Computed properties of WAl3N4 (P-6m2)

This crystal was derived from WMo3N4 (P-6m2; itself made from MoN by substitution) by replacing Mo by Al.

PBE: plane-wave DFT (VASP), gave the structure
MACE-MPA-0: machine-learned potential, relaxed for itself
MS2: meta-GGA DFT (VASP), relaxed for itself
PBEsol: plane-wave DFT (GPAW), relaxed for itself

Computing times, on virtual CPUs of a shared server
Method | k-points | One run
PBE (VASP) | 15×15×3 | not given
PBEsol (GPAW) | 15×15×3 | 3.2 min on 2 CPUs
MS2 (VASP) | 15×15×3 | not given
MACE-MPA-0 | n/a | under 1 s on 1 CPU
One run is the wall time to compute the 8-atom cell from scratch, at fixed geometry with those k-points, plus any analysis of its bands, orbitals and charges, which differs between methods.

A machine-learned potential finds that this structure, once disturbed, distorts and gains at least 126 meV per atom. The density of states is a broadened average over interpolated bands, and can be 20% or more from the value at the Fermi level itself.

The crystal is hexagonal (P-6m2). Its primitive cell in POSCAR format:
WAl3N4
1.0
2.8472 0 0
-1.4236 2.4658 0
0 0 10.4271
N Al W
4 3 1
Direct
0.3333 0.6667 0.1243
0.6667 0.3333 0.3534
0.6667 0.3333 0.6466
0.3333 0.6667 0.8757
0 0 0
0 0 0.2405
0 0 0.7595
0 0 0.5

Property | Method and value
Formation energy (eV/atom) | PBE gives −0.676, MACE-MPA-0 gives −0.813, MS2 gives −0.796, PBEsol gives −0.797
Volume per atom (Å³) | PBE gives 9.15, MACE-MPA-0 gives 9.12, MS2 gives 8.88, PBEsol gives 9.00
Density of states at E_F (states/eV per atom) | PBE gives 0.20, MS2 gives 0.16, PBEsol gives 0.23

It has no band gap in PBE, and the states at the Fermi level are mainly W d.

At 0 K, MACE-MPA-0 finds it unstable against strain.